Relaxed structures: ScSe

In ScSe, one Sc atom in 16 was replaced by Li, Co or Pd. All runs used one cell of 32 atoms, in which the atoms and the lattice relaxed.

ScSe (Fm-3m), relaxed in r2SCAN+rVV10:
{"group": "Fm-3m", "cell": {"a": 5.441}, "sites": [["Sc", "4a", 0, 0, 0], ["Se", "4b", 0, 0, 0.5]]}

Li substituting for Sc in ScSe (Fm-3m), 1 in 16, relaxed in r2SCAN:
{"group": "Im-3m", "cell": {"a": 10.915}, "sites": [["Li", "2a", 0, 0, 0], ["Sc", "6b", 0, 0, 0.5], ["Sc", "24h", 0, 0.2528, 0.2528], ["Se", "8c", 0.25, 0.25, 0.25], ["Se", "12d", 0, 0.25, 0.5], ["Se", "12e", 0, 0, 0.2478]]}

Li substituting for Sc in ScSe (Fm-3m), 1 in 16, relaxed in PBEsol:
{"group": "Im-3m", "cell": {"a": 10.782}, "sites": [["Li", "2a", 0, 0, 0], ["Sc", "6b", 0, 0, 0.5], ["Sc", "24h", 0, 0.2525, 0.2525], ["Se", "8c", 0.25, 0.25, 0.25], ["Se", "12d", 0, 0.25, 0.5], ["Se", "12e", 0, 0, 0.2466]]}

Li substituting for Sc in ScSe (Fm-3m), 1 in 16, relaxed in r2SCAN+rVV10:
{"group": "Im-3m", "cell": {"a": 10.874}, "sites": [["Li", "2a", 0, 0, 0], ["Sc", "6b", 0, 0, 0.5], ["Sc", "24h", 0, 0.2526, 0.2526], ["Se", "8c", 0.25, 0.25, 0.25], ["Se", "12d", 0, 0.25, 0.5], ["Se", "12e", 0, 0, 0.2473]]}

Li substituting for Sc in ScSe (Fm-3m), 1 in 16, relaxed in HSE06:
{"group": "Im-3m", "cell": {"a": 10.87}, "sites": [["Li", "2a", 0, 0, 0], ["Sc", "6b", 0, 0, 0.5], ["Sc", "24h", 0, 0.2542, 0.2542], ["Se", "8c", 0.25, 0.25, 0.25], ["Se", "12d", 0, 0.25, 0.5], ["Se", "12e", 0, 0, 0.2473]]}

Co substituting for Sc in ScSe (Fm-3m), 1 in 16, relaxed in r2SCAN:
{"group": "R3m", "cell": {"a": 15.482, "c": 9.471}, "sites": [["Co", "3a", 0, 0, 0.2454], ["Sc", "9b", 0.0005, 0.5002, 0.9924], ["Sc", "9b", 0.0822, 0.1643, 0.6599], ["Sc", "9b", 0.175, 0.0875, 0.3258], ["Sc", "18c", 0.084, 0.4171, 0.6565], ["Se", "3a", 0, 0, 0.4904], ["Se", "9b", 0.0021, 0.501, 0.4891], ["Se", "9b", 0.083, 0.166, 0.1547], ["Se", "9b", 0.1657, 0.0829, 0.826], ["Se", "18c", 0.0827, 0.4159, 0.1594]]}

Co substituting for Sc in ScSe (Fm-3m), 1 in 16, relaxed in PBEsol:
{"group": "R3m", "cell": {"a": 15.312, "c": 9.332}, "sites": [["Co", "3a", 0, 0, 0.2388], ["Sc", "9b", 0.0821, 0.1641, 0.6574], ["Sc", "9b", 0.1667, 0.3335, 0.3253], ["Sc", "9b", 0.1767, 0.0883, 0.3243], ["Sc", "18c", 0.0834, 0.4165, 0.6553], ["Se", "3a", 0, 0, 0.4859], ["Se", "9b", 0.0028, 0.5014, 0.487], ["Se", "9b", 0.0829, 0.1657, 0.1528], ["Se", "9b", 0.1636, 0.0818, 0.8272], ["Se", "18c", 0.0828, 0.4159, 0.1583]]}

Co substituting for Sc in ScSe (Fm-3m), 1 in 16, relaxed in r2SCAN+rVV10:
{"group": "R3m", "cell": {"a": 15.43, "c": 9.426}, "sites": [["Co", "3a", 0, 0, 0.2437], ["Sc", "9b", 0.0003, 0.5001, 0.9927], ["Sc", "9b", 0.0821, 0.1642, 0.6597], ["Sc", "9b", 0.1752, 0.0876, 0.3257], ["Sc", "18c", 0.0839, 0.4169, 0.6566], ["Se", "3a", 0, 0, 0.4897], ["Se", "9b", 0.0022, 0.5011, 0.4889], ["Se", "9b", 0.083, 0.166, 0.1543], ["Se", "9b", 0.165, 0.0825, 0.8269], ["Se", "18c", 0.0827, 0.4159, 0.1595]]}

Co substituting for Sc in ScSe (Fm-3m), 1 in 16, relaxed in HSE06:
{"group": "R3m", "cell": {"a": 15.42, "c": 9.427}, "sites": [["Co", "3a", 0, 0, 0.245], ["Sc", "9b", 0.0004, 0.5002, 0.9927], ["Sc", "9b", 0.0826, 0.1651, 0.6589], ["Sc", "9b", 0.1752, 0.0876, 0.3261], ["Sc", "18c", 0.0833, 0.4161, 0.6566], ["Se", "3a", 0, 0, 0.4897], ["Se", "9b", 0.0022, 0.5011, 0.4893], ["Se", "9b", 0.0829, 0.1658, 0.1542], ["Se", "9b", 0.1652, 0.0826, 0.8264], ["Se", "18c", 0.0827, 0.4159, 0.1595]]}

Pd substituting for Sc in ScSe (Fm-3m), 1 in 16, relaxed in r2SCAN:
{"group": "R3m", "cell": {"a": 15.531, "c": 9.474}, "sites": [["Pd", "3a", 0, 0, 0.8521], ["Sc", "9b", 0.0044, 0.5022, 0.9971], ["Sc", "9b", 0.0824, 0.1648, 0.6728], ["Sc", "9b", 0.1677, 0.0839, 0.3351], ["Sc", "18c", 0.0013, 0.2545, 0.0106], ["Se", "3a", 0, 0, 0.4975], ["Se", "9b", 0.0026, 0.5013, 0.5064], ["Se", "9b", 0.0817, 0.1633, 0.1662], ["Se", "9b", 0.1833, 0.0916, 0.8427], ["Se", "18c", 0.001, 0.2481, 0.5063]]}

Pd substituting for Sc in ScSe (Fm-3m), 1 in 16, relaxed in PBEsol:
{"group": "R3m", "cell": {"a": 15.327, "c": 9.352}, "sites": [["Pd", "3a", 0, 0, 0.8631], ["Sc", "9b", 0.0055, 0.5028, 0.9928], ["Sc", "9b", 0.0821, 0.1641, 0.6745], ["Sc", "9b", 0.1687, 0.0843, 0.3357], ["Sc", "18c", 0.0023, 0.2552, 0.0115], ["Se", "3a", 0, 0, 0.4988], ["Se", "9b", 0.0025, 0.5012, 0.5057], ["Se", "9b", 0.0798, 0.1596, 0.1632], ["Se", "9b", 0.1836, 0.0918, 0.842], ["Se", "18c", 0.0024, 0.2485, 0.5064]]}

Pd substituting for Sc in ScSe (Fm-3m), 1 in 16, relaxed in r2SCAN+rVV10:
{"group": "R3m", "cell": {"a": 15.468, "c": 9.43}, "sites": [["Pd", "3a", 0, 0, 0.8585], ["Sc", "9b", 0.0049, 0.5025, 0.9959], ["Sc", "9b", 0.0821, 0.1642, 0.6739], ["Sc", "9b", 0.1678, 0.0839, 0.3351], ["Sc", "18c", 0.0014, 0.2545, 0.0106], ["Se", "3a", 0, 0, 0.4982], ["Se", "9b", 0.0026, 0.5013, 0.5062], ["Se", "9b", 0.0811, 0.1621, 0.1649], ["Se", "9b", 0.1834, 0.0917, 0.8421], ["Se", "18c", 0.0013, 0.2481, 0.5063]]}

Pd substituting for Sc in ScSe (Fm-3m), 1 in 16, relaxed in HSE06:
{"group": "R3m", "cell": {"a": 15.474, "c": 9.428}, "sites": [["Pd", "3a", 0, 0, 0.8511], ["Sc", "9b", 0.005, 0.5025, 0.9956], ["Sc", "9b", 0.0828, 0.1656, 0.6716], ["Sc", "9b", 0.1692, 0.0846, 0.3372], ["Sc", "18c", 0.0022, 0.256, 0.0112], ["Se", "3a", 0, 0, 0.4974], ["Se", "9b", 0.0024, 0.5012, 0.5056], ["Se", "9b", 0.081, 0.1621, 0.1655], ["Se", "9b", 0.1837, 0.0918, 0.8428], ["Se", "18c", 0.0017, 0.2484, 0.5068]]}
